Relaxed structures: Sr2ZnIn2

One point defect at a time was put into Sr2ZnIn2: Zn vacancy; Sr vacancy (8-fold site); In vacancy (next to 2 Zn). The perfect cell has 30 atoms. Its lattice was held, and the atoms relaxed.

Sr2ZnIn2 (C2/m), relaxed in r2SCAN:
{"group": "C2/m", "cell": {"a": 11.883, "b": 4.816, "c": 12.01, "beta": 118.03}, "sites": [["In", "4i", 0.0116, 0.5, 0.8791], ["In", "4i", 0.1504, 0.5, 0.5633], ["Sr", "4i", 0.0171, 0, 0.339], ["Sr", "4i", 0.192, 0, 0.1089], ["Zn", "4i", 0.2236, 0.5, 0.3463]]}

Sr2ZnIn2 (C2/m), relaxed in PBEsol:
{"group": "C2/m", "cell": {"a": 11.708, "b": 4.77, "c": 11.851, "beta": 117.94}, "sites": [["In", "4i", 0.0112, 0.5, 0.8787], ["In", "4i", 0.1503, 0.5, 0.5619], ["Sr", "4i", 0.0152, 0, 0.3382], ["Sr", "4i", 0.1926, 0, 0.1093], ["Zn", "4i", 0.2229, 0.5, 0.3474]]}

A neutral Zn vacancy in Sr2ZnIn2 (C2/m), 30-atom cell, relaxed in r2SCAN:
29
Lattice="-5.9416 -7.2247 0.0053 -5.9416 7.2247 0.0053 5.6352 0 -10.6062" pbc="T T T"
Sr -4.566 0 -9.539
Sr 1.354 -2.483 -9.392
Sr 1.354 2.483 -9.392
In -1.137 -4.839 -9.324
In -1.091 0 -9.324
In -1.137 4.839 -9.324
Sr -1.993 -2.392 -7.042
Sr -7.949 0 -7.009
Sr -1.993 2.392 -7.042
Zn -5.58 -2.386 -6.879
Zn 0.389 0 -6.855
Zn -5.58 2.386 -6.879
In -4.424 0 -6.151
In -4.55 -4.798 -5.946
In -4.55 4.798 -5.946
In -1.704 -4.767 -4.665
In -1.704 4.767 -4.665
In -1.709 0 -4.627
Zn -0.709 -2.403 -3.644
Sr -4.307 -2.336 -3.606
Sr 1.72 0 -3.578
Sr -4.307 2.336 -3.606
Zn -0.709 2.403 -3.644
In -5.101 -4.822 -1.291
In -5.101 4.822 -1.291
Sr -7.606 -2.479 -1.159
Sr -1.681 0 -1.158
Sr -7.606 2.479 -1.159
In -5.113 0 -1.124

A neutral Zn vacancy in Sr2ZnIn2 (C2/m), 30-atom cell, relaxed in PBEsol:
29
Lattice="-5.854 -7.1553 0.0028 -5.854 7.1553 0.0028 5.5478 0 -10.4723" pbc="T T T"
Sr -4.499 0 -9.41
Sr 1.334 -2.448 -9.271
Sr 1.334 2.448 -9.271
In -1.116 -4.788 -9.205
In -1.088 0 -9.2
In -1.116 4.788 -9.205
Sr -1.99 -2.378 -6.952
Sr -7.863 0 -6.951
Sr -1.99 2.378 -6.952
Zn -5.507 -2.368 -6.797
Zn 0.365 0 -6.78
Zn -5.507 2.368 -6.797
In -4.395 0 -6.042
In -4.496 -4.757 -5.859
In -4.496 4.757 -5.859
In -1.656 -4.762 -4.611
In -1.678 0 -4.581
In -1.656 4.762 -4.611
Zn -0.684 -2.386 -3.618
Sr -4.208 -2.33 -3.553
Sr -4.208 2.33 -3.553
Zn -0.684 2.386 -3.618
Sr 1.706 0 -3.525
In -5.031 -4.771 -1.277
In -5.031 4.771 -1.277
In -5.047 0 -1.152
Sr -7.501 -2.449 -1.147
Sr -1.66 0 -1.148
Sr -7.501 2.449 -1.147

A neutral Sr vacancy (8-fold site) in Sr2ZnIn2 (C2/m), 30-atom cell, relaxed in r2SCAN:
29
Lattice="-5.9416 -7.2247 0.0053 -5.9416 7.2247 0.0053 5.6352 0 -10.6062" pbc="T T T"
Sr 1.405 -2.362 -9.439
Sr 1.405 2.362 -9.439
In -0.945 -4.955 -9.324
In -1.056 0 -9.266
In -0.945 4.955 -9.324
Sr -1.993 -2.443 -7.034
Sr -7.896 0 -6.959
Sr -1.993 2.443 -7.034
Zn -5.537 -2.445 -6.878
Zn 0.409 0 -6.889
Zn -5.537 2.445 -6.878
In -4.484 0 -6.235
In -4.529 -4.83 -5.969
In -4.529 4.83 -5.969
In -1.703 0 -4.682
In -1.744 -4.816 -4.571
In -1.744 4.816 -4.571
Zn -0.733 -2.409 -3.697
Sr -4.265 -2.347 -3.656
Sr -4.265 2.347 -3.656
Zn -0.733 2.409 -3.697
Zn -6.779 0 -3.558
Sr 1.647 0 -3.589
In -5.206 -4.661 -1.309
In -5.131 0 -1.284
In -5.206 4.661 -1.309
Sr -1.613 0 -1.179
Sr -7.721 -2.312 -1.052
Sr -7.721 2.312 -1.052

A neutral Sr vacancy (8-fold site) in Sr2ZnIn2 (C2/m), 30-atom cell, relaxed in PBEsol:
29
Lattice="-5.854 -7.1553 0.0028 -5.854 7.1553 0.0028 5.5478 0 -10.4723" pbc="T T T"
Sr 1.388 -2.33 -9.316
Sr 1.388 2.33 -9.316
In -0.889 -4.989 -9.196
In -1.073 0 -9.161
In -0.889 4.989 -9.196
Sr -2 -2.426 -6.976
Sr -2 2.426 -6.976
Sr -7.827 0 -6.855
Zn -5.494 -2.422 -6.751
Zn 0.37 0 -6.805
Zn -5.494 2.422 -6.751
In -4.442 0 -6.124
In -4.486 -4.788 -5.876
In -4.486 4.788 -5.876
In -1.675 0 -4.657
In -1.715 -4.762 -4.528
In -1.715 4.762 -4.528
Zn -0.701 -2.378 -3.673
Zn -0.701 2.378 -3.673
Sr -4.179 -2.327 -3.599
Zn -6.639 0 -3.557
Sr -4.179 2.327 -3.599
Sr 1.647 0 -3.524
In -5.12 -4.618 -1.3
In -5.054 0 -1.272
In -5.12 4.618 -1.3
Sr -1.6 0 -1.2
Sr -7.602 -2.3 -1.049
Sr -7.602 2.3 -1.049

A neutral In vacancy (next to 2 Zn) in Sr2ZnIn2 (C2/m), 30-atom cell, relaxed in r2SCAN:
29
Lattice="-5.9416 -7.2247 0.0053 -5.9416 7.2247 0.0053 5.6352 0 -10.6062" pbc="T T T"
Sr 1.373 -2.383 -9.425
Sr -4.586 0 -9.42
In -1.142 0 -9.352
Sr 1.373 2.383 -9.425
In -1.103 -4.835 -9.331
In -1.103 4.835 -9.331
Sr -2.046 -2.35 -7.018
Sr -7.876 0 -6.962
Sr -2.046 2.35 -7.018
Zn -5.663 -2.534 -6.899
Zn 0.423 0 -6.931
Zn -5.663 2.534 -6.899
In -4.504 -4.85 -5.948
In -4.504 4.85 -5.948
In -1.522 0 -4.654
In -1.671 -4.804 -4.65
In -1.671 4.804 -4.65
Zn -0.695 -2.42 -3.652
Sr -4.262 -2.279 -3.711
Sr -4.262 2.279 -3.711
Zn -0.695 2.42 -3.652
Zn -6.832 0 -3.486
Sr 1.764 0 -3.54
In -5.103 -4.787 -1.294
In -5.134 0 -1.27
In -5.103 4.787 -1.294
Sr -7.612 -2.454 -1.16
Sr -1.671 0 -1.2
Sr -7.612 2.454 -1.16

A neutral In vacancy (next to 2 Zn) in Sr2ZnIn2 (C2/m), 30-atom cell, relaxed in PBEsol:
29
Lattice="-5.854 -7.1553 0.0028 -5.854 7.1553 0.0028 5.5478 0 -10.4723" pbc="T T T"
Sr 1.358 -2.368 -9.298
Sr -4.513 0 -9.286
Sr 1.358 2.368 -9.298
In -1.088 -4.792 -9.214
In -1.12 0 -9.233
In -1.088 4.792 -9.214
Sr -2.03 -2.34 -6.942
Sr -7.791 0 -6.887
Zn 0.404 0 -6.852
Sr -2.03 2.34 -6.942
Zn -5.578 -2.479 -6.801
Zn -5.578 2.479 -6.801
In -4.461 -4.805 -5.854
In -4.461 4.805 -5.854
In -1.663 -4.759 -4.595
In -1.502 0 -4.615
In -1.663 4.759 -4.595
Sr -4.19 -2.246 -3.668
Sr -4.19 2.246 -3.668
Zn -0.672 -2.402 -3.624
Zn -0.672 2.402 -3.624
Zn -6.722 0 -3.465
Sr 1.748 0 -3.48
In -5.026 -4.74 -1.286
In -5.051 0 -1.255
In -5.026 4.74 -1.286
Sr -1.649 0 -1.193
Sr -7.502 -2.429 -1.149
Sr -7.502 2.429 -1.149
